Relaxed structures: Ga2AlN2P

One point defect at a time was put into Ga2AlN2P: P-on-N antisite; Al vacancy; Al-on-P antisite. The perfect cell has 30 atoms. Its lattice was held, and the atoms relaxed.

A neutral P-on-N antisite in Ga2AlN2P (Imm2), 30-atom cell, relaxed in HSE06:
30
Lattice="5.0819 -5.0664 2.3944 -5.0819 -5.0664 -2.3944 6.7758 0 -4.7887" pbc="T T T"
Al 1.742 -5.105 -6.894
Ga 3.385 -6.98 -4.943
Ga 3.335 -3.203 -4.899
N 3.322 -8.459 -3.67
N 6.794 -8.467 -3.687
P 6.798 -5.059 -3.668
P -0.001 -5.054 -3.561
P 3.32 -5.082 -3.61
P -3.33 -5.046 -3.587
N 3.473 -1.715 -3.62
N 6.81 -1.716 -3.63
Ga 5.066 -8.409 -2.708
Ga 1.694 -8.229 -2.532
Ga 5.141 -1.807 -2.538
Ga 1.937 -1.918 -2.41
Al 5.08 -4.771 -2.24
Al 8.428 -5.092 -2.081
Al -1.698 -5.059 -2.02
Al 1.69 -5.072 -2.022
N -1.72 -6.788 -1.217
N 1.602 -6.786 -1.205
P 5.085 -6.762 -1.2
N 1.771 -3.385 -1.163
N 5.094 -3.238 -1.216
N -1.738 -3.387 -1.135
Ga 0.022 -3.157 -0.167
Ga -0.064 -6.979 -0.15
Ga 3.428 -3.201 -0.098
Ga 3.157 -6.995 -0.008
P 3.38 -5.073 1.247

A neutral P-on-N antisite in Ga2AlN2P (Imm2), 30-atom cell, relaxed in PBEsol:
30
Lattice="5.0777 -5.0718 2.3906 -5.0777 -5.0718 -2.3906 6.7703 0 -4.7812" pbc="T T T"
Al 1.743 -5.112 -6.882
Ga 3.383 -6.989 -4.934
Ga 3.332 -3.208 -4.889
N 3.316 -8.465 -3.663
N 6.79 -8.474 -3.68
P 6.795 -5.068 -3.673
P -3.327 -5.052 -3.591
P -0.001 -5.053 -3.561
P 3.313 -5.093 -3.611
N 3.473 -1.721 -3.613
N 6.805 -1.722 -3.621
Ga 5.061 -8.413 -2.704
Ga 1.693 -8.238 -2.526
Ga 5.138 -1.805 -2.53
Ga 1.935 -1.92 -2.408
Al 5.077 -4.771 -2.24
Al 8.421 -5.099 -2.077
Al -1.697 -5.064 -2.015
Al 1.688 -5.078 -2.015
N -1.72 -6.799 -1.215
N 1.598 -6.797 -1.201
P 5.081 -6.767 -1.199
N 1.769 -3.384 -1.158
N 5.09 -3.235 -1.208
N -1.735 -3.388 -1.129
Ga 0.022 -3.16 -0.166
Ga -0.066 -6.989 -0.149
Ga 3.426 -3.207 -0.096
Ga 3.156 -7.003 -0.007
P 3.379 -5.08 1.239

A neutral P-on-N antisite in Ga2AlN2P (Imm2), 30-atom cell, relaxed in r2SCAN:
30
Lattice="5.0879 -5.0686 2.394 -5.0879 -5.0686 -2.394 6.7839 0 -4.788" pbc="T T T"
Al 1.743 -5.107 -6.898
Ga 3.389 -6.978 -4.936
Ga 3.341 -3.206 -4.897
N 3.326 -8.463 -3.669
N 6.802 -8.472 -3.687
P 6.805 -5.062 -3.667
P -0.001 -5.06 -3.566
P 3.325 -5.082 -3.612
P -3.335 -5.048 -3.588
N 3.476 -1.714 -3.619
N 6.817 -1.715 -3.629
Ga 5.072 -8.415 -2.702
Ga 1.696 -8.237 -2.527
Ga 5.146 -1.809 -2.534
Ga 1.934 -1.913 -2.409
Al 5.085 -4.777 -2.241
Al 8.44 -5.093 -2.085
Al -1.699 -5.061 -2.027
Al 1.692 -5.074 -2.03
N -1.722 -6.788 -1.217
N 1.605 -6.786 -1.205
P 5.091 -6.769 -1.201
N 1.772 -3.387 -1.164
N 5.1 -3.244 -1.214
N -1.739 -3.389 -1.137
Ga 0.023 -3.163 -0.161
Ga -0.063 -6.977 -0.146
Ga 3.43 -3.205 -0.094
Ga 3.167 -6.992 -0.006
P 3.383 -5.074 1.244

A neutral Al vacancy in Ga2AlN2P (Imm2), 30-atom cell, spin-polarized, relaxed in HSE06:
29
Lattice="5.0819 -5.0664 2.3944 -5.0819 -5.0664 -2.3944 6.7758 0 -4.7887" pbc="T T T"
Ga 3.332 -7.021 -4.947
Ga 3.332 -3.111 -4.947
P 3.391 -5.066 -3.664
N 3.417 -8.449 -3.566
P -0.174 -5.066 -3.591
P 7 -5.066 -3.572
N 3.417 -1.684 -3.566
N 6.762 -8.077 -3.534
N 6.762 -2.055 -3.534
Ga 1.684 -8.296 -2.531
Ga 5.123 -8.211 -2.536
Ga 5.123 -1.922 -2.536
Ga 1.684 -1.837 -2.531
Al 1.657 -5.066 -2.132
Al 5.138 -5.066 -2.122
Al -1.944 -5.066 -2.048
Al 8.725 -5.066 -1.98
N -1.747 -6.788 -1.26
N 1.717 -6.761 -1.255
N 1.717 -3.372 -1.255
N -1.747 -3.345 -1.26
N 5.084 -6.754 -1.237
N 5.084 -3.379 -1.237
Ga -0.017 -6.93 -0.229
Ga 3.416 -6.907 -0.154
Ga -0.017 -3.203 -0.229
Ga 3.416 -3.226 -0.154
P 3.91 -5.066 1.308
P 6.228 -5.066 1.304

A neutral Al vacancy in Ga2AlN2P (Imm2), 30-atom cell, spin-polarized, relaxed in PBEsol:
29
Lattice="5.0777 -5.0718 2.3906 -5.0777 -5.0718 -2.3906 6.7703 0 -4.7812" pbc="T T T"
Ga 3.327 -7.024 -4.94
Ga 3.327 -3.119 -4.94
P 3.39 -5.072 -3.664
N 3.41 -8.453 -3.562
P -0.18 -5.072 -3.589
P 7 -5.072 -3.59
N 3.41 -1.69 -3.562
N 6.754 -8.116 -3.539
N 6.754 -2.028 -3.539
Ga 1.685 -8.311 -2.519
Ga 5.118 -8.227 -2.532
Ga 5.118 -1.917 -2.532
Ga 1.685 -1.833 -2.519
Al 1.654 -5.072 -2.126
Al 5.143 -5.072 -2.123
Al -1.947 -5.072 -2.038
Al 8.717 -5.072 -1.984
N -1.745 -6.801 -1.255
N 1.717 -6.772 -1.251
N 1.717 -3.371 -1.251
N -1.745 -3.343 -1.255
N 5.084 -6.765 -1.236
N 5.084 -3.378 -1.236
Ga -0.017 -6.941 -0.226
Ga -0.017 -3.203 -0.226
Ga 3.413 -6.907 -0.149
Ga 3.413 -3.236 -0.149
P 3.904 -5.072 1.313
P 6.226 -5.072 1.312

A neutral Al vacancy in Ga2AlN2P (Imm2), 30-atom cell, spin-polarized, relaxed in r2SCAN:
29
Lattice="5.0879 -5.0686 2.394 -5.0879 -5.0686 -2.394 6.7839 0 -4.788" pbc="T T T"
Ga 3.336 -7.016 -4.942
Ga 3.336 -3.122 -4.942
P 3.393 -5.069 -3.663
N 3.419 -8.454 -3.57
P -0.17 -5.069 -3.588
P 7.003 -5.069 -3.586
N 3.419 -1.683 -3.57
N 6.769 -8.103 -3.535
N 6.769 -2.035 -3.535
Ga 1.685 -8.302 -2.527
Ga 5.126 -8.225 -2.533
Ga 5.126 -1.912 -2.533
Ga 1.685 -1.835 -2.527
Al 1.66 -5.069 -2.13
Al 5.146 -5.069 -2.131
Al -1.943 -5.069 -2.05
Al 8.727 -5.069 -1.994
N -1.748 -6.79 -1.257
N 1.72 -6.765 -1.253
N 1.72 -3.373 -1.253
N -1.748 -3.347 -1.257
N 5.092 -6.758 -1.243
N 5.092 -3.379 -1.243
Ga -0.015 -6.931 -0.217
Ga -0.015 -3.206 -0.217
Ga 3.423 -6.908 -0.15
Ga 3.423 -3.229 -0.15
P 3.908 -5.069 1.307
P 6.245 -5.069 1.304

A neutral Al-on-P antisite in Ga2AlN2P (Imm2), 30-atom cell, relaxed in HSE06:
30
Lattice="5.0819 -5.0664 2.3944 -5.0819 -5.0664 -2.3944 6.7758 0 -4.7887" pbc="T T T"
Al 1.556 -5.066 -6.424
Ga 3.402 -7.011 -4.916
Ga 3.402 -3.122 -4.916
N 3.379 -8.422 -3.564
N 6.79 -8.341 -3.553
P -0.102 -5.066 -3.602
P 3.394 -5.066 -3.624
P 7.031 -5.066 -3.596
N 6.79 -1.792 -3.553
N 3.379 -1.711 -3.564
Ga 1.643 -8.254 -2.573
Ga 1.643 -1.879 -2.573
Ga 5.071 -8.208 -2.528
Ga 5.071 -1.925 -2.528
Al -1.859 -5.066 -2.084
Al 1.673 -5.066 -2.075
Al 5.165 -5.066 -2.147
Al 8.704 -5.066 -1.928
N 1.646 -6.807 -1.289
N 5.105 -6.765 -1.303
N 5.105 -3.368 -1.303
N 1.646 -3.325 -1.289
N -1.732 -6.726 -1.232
N -1.732 -3.407 -1.232
Ga 3.348 -6.996 -0.193
Ga -0.013 -6.946 -0.173
Ga -0.013 -3.187 -0.173
Ga 3.348 -3.137 -0.193
Al 3.741 -5.066 1.05
P 6.395 -5.066 1.214

A neutral Al-on-P antisite in Ga2AlN2P (Imm2), 30-atom cell, relaxed in PBEsol:
30
Lattice="5.0777 -5.0718 2.3906 -5.0777 -5.0718 -2.3906 6.7703 0 -4.7812" pbc="T T T"
Al 1.557 -5.072 -6.387
Ga 3.401 -7.025 -4.908
Ga 3.401 -3.119 -4.908
N 3.375 -8.431 -3.556
P -0.102 -5.072 -3.602
P 3.387 -5.072 -3.635
P 7.026 -5.072 -3.598
N 3.375 -1.712 -3.556
N 6.787 -8.337 -3.546
N 6.787 -1.807 -3.546
Ga 1.643 -8.268 -2.567
Ga 1.643 -1.875 -2.567
Ga 5.066 -8.216 -2.522
Ga 5.066 -1.927 -2.522
Al 5.159 -5.072 -2.15
Al -1.866 -5.072 -2.083
Al 1.673 -5.072 -2.069
Al 8.71 -5.072 -1.936
N 1.645 -6.818 -1.286
N 5.094 -6.771 -1.297
N 5.094 -3.372 -1.297
N 1.645 -3.326 -1.286
N -1.731 -6.738 -1.231
N -1.731 -3.405 -1.231
Ga -0.016 -6.952 -0.175
Ga 3.341 -7.001 -0.191
Ga -0.016 -3.192 -0.175
Ga 3.341 -3.143 -0.191
Al 3.762 -5.072 1.047
P 6.382 -5.072 1.212

A neutral Al-on-P antisite in Ga2AlN2P (Imm2), 30-atom cell, relaxed in r2SCAN:
30
Lattice="5.0879 -5.0686 2.394 -5.0879 -5.0686 -2.394 6.7839 0 -4.788" pbc="T T T"
Al 1.563 -5.069 -6.44
Ga 3.406 -7.007 -4.907
Ga 3.406 -3.131 -4.907
N 3.384 -8.428 -3.564
N 6.8 -8.348 -3.552
P -0.102 -5.069 -3.599
P 3.398 -5.069 -3.62
P 7.031 -5.069 -3.598
N 6.8 -1.79 -3.552
N 3.384 -1.709 -3.564
Ga 1.645 -8.26 -2.57
Ga 1.645 -1.877 -2.57
Ga 5.078 -8.22 -2.523
Ga 5.078 -1.918 -2.523
Al 5.169 -5.069 -2.151
Al -1.859 -5.069 -2.087
Al 1.674 -5.069 -2.077
Al 8.709 -5.069 -1.94
N 1.646 -6.81 -1.289
N 5.114 -6.768 -1.306
N 5.114 -3.369 -1.306
N 1.646 -3.327 -1.289
N -1.735 -6.727 -1.229
N -1.735 -3.41 -1.229
Ga 3.351 -6.997 -0.188
Ga -0.012 -6.946 -0.168
Ga -0.012 -3.191 -0.168
Ga 3.351 -3.14 -0.188
Al 3.738 -5.069 1.043
P 6.411 -5.069 1.209
